Relaxed structures: BaSnHf2O6

In BaSnHf2O6, every Sn atom was replaced by Ca or Sr. Each began in the structure of BaSnHf2O6, and the atoms and the lattice relaxed within its symmetry.

BaSnHf2O6 (Pmm2), relaxed in PBE (VASP):
{"group": "Pmm2", "cell": {"a": 4.176, "b": 8.349, "c": 4.201}, "sites": [["Ba", "1d", 0.5, 0.5, 0.419], ["Hf", "2g", 0, 0.2502, 0.9171], ["O", "1a", 0, 0, 0.9921], ["O", "1b", 0, 0.5, 0.938], ["O", "2g", 0, 0.2648, 0.4392], ["O", "2h", 0.5, 0.2382, 0.9647], ["Sn", "1c", 0.5, 0, 0.2889]]}
